Crystal record: Fe4Ga3Si (Im-3m)

Fe4Ga3Si was modelled from FeSi (Pm-3m) by replacing 75% of the Si by Ge in an ordered pattern, then replacing Ge by Ga.

VASP relaxed the cell in r2SCAN, with PBE PAW potentials (Si, Fe, Ga_d), a 500 eV cutoff, Gaussian smearing of 0.1 eV. That geometry also served for MS2 (VASP). A copy was also relaxed with PBEsol (VASP) and the machine-learned potential MACE-MPA-0.

Computing times, on virtual CPUs of a shared AMD EPYC server
Method | k-points | One run
r2SCAN (VASP) | 10×10×10 | not given
r2SCAN (GPAW) | 10×10×10 | 2.9 min on 8 CPUs
PBEsol (VASP) | 10×10×10 | not given
MS2 (VASP) | 10×10×10 | not given
TASK (VASP) | 10×10×10 | not given
RPA@PBEsol (VASP) | n/a | not given
MACE-MPA-0 | n/a | under 1 s on 1 CPU
PBEsol+DMFT (w2dynamics) | 14×14×14 | not given
One run is the wall time to compute the 8-atom cell from scratch, at fixed geometry with those k-points, plus any analysis of its bands, orbitals and charges, which differs between methods. The RPA's time for a cell covers about twenty starts of its program, on the primitive cell and several k-meshes, which count as one run. DMFT's k-points and times are for primitive cells, which can have fewer atoms, and one run covers its bands and all the iterations of its loop.

r2SCAN tends to overstate a metal's moments. The density of states is a broadened average over interpolated bands, and can be 20% or more from the value at the Fermi level itself. Bulk Fe4Ga3Si was computed with parallel spins. At its relaxed geometry under PBEsol, the lower of two antiparallel starts ends within 15 meV per magnetic atom, so the true order is left open. That test may not hold for r2SCAN, which finds much larger moments.

{"space_group": "Im-3m (No. 229)", "abc_angstrom": [5.79, 5.79, 5.79], "angles": [90, 90, 90], "sites": [["Ga", "6b", 0, 0, 0.5], ["Si", "2a", 0, 0, 0], ["Fe", "8c", 0.25, 0.25, 0.25]]}

Property | r2SCAN | PBEsol | MACE-MPA-0 | MS2
Formation energy (eV/atom) | 0.078 | −0.250 | −0.134 | n/a
Spin moment per atom (μB) | 0.97 | 0.19 | n/a | 0.65
Volume per atom (Å³) | 12.13 | 11.25 | 11.76 | n/a
Bulk modulus (GPa) | n/a | n/a | 162 | n/a
Density of states at E_F (states/eV per atom) | 0.83 | 0.96 | n/a | 1.04

It has no band gap in r2SCAN, and the states at the Fermi level are mainly Fe d. LDA in the program GPAW has no result, as it didn't converge within the allowed steps. The hybrid HSE06 in the program VASP has no result, as it failed a test of convergence. Dynamical mean-field theory (PBEsol+DMFT in w2dynamics; U = 6.6 eV and J = 0.82 eV on Fe d) describes the paramagnet at 600 K. Such results depend on U and J. The paramagnet is a Fermi liquid. It has a mass enhancement of 1.7 and no large unscreened d moment.

At 0 K, MACE-MPA-0 finds no imaginary vibration in a supercell of 64 atoms. In r2SCAN it is unstable against its elements. The RPA's numerical error is about 5 meV per atom in a crystal with a clear gap and 15 in one without (40 in a magnetic metal), or at times three times that, so it doesn't resolve smaller differences. Its formation energies count from magnetic elements whose own energies can be 0.1 to 0.2 eV per atom off. In RPA@PBEsol (VASP), at the r2SCAN geometry and so with some strain energy, this crystal's formation energy from the elements is −0.108 eV/atom.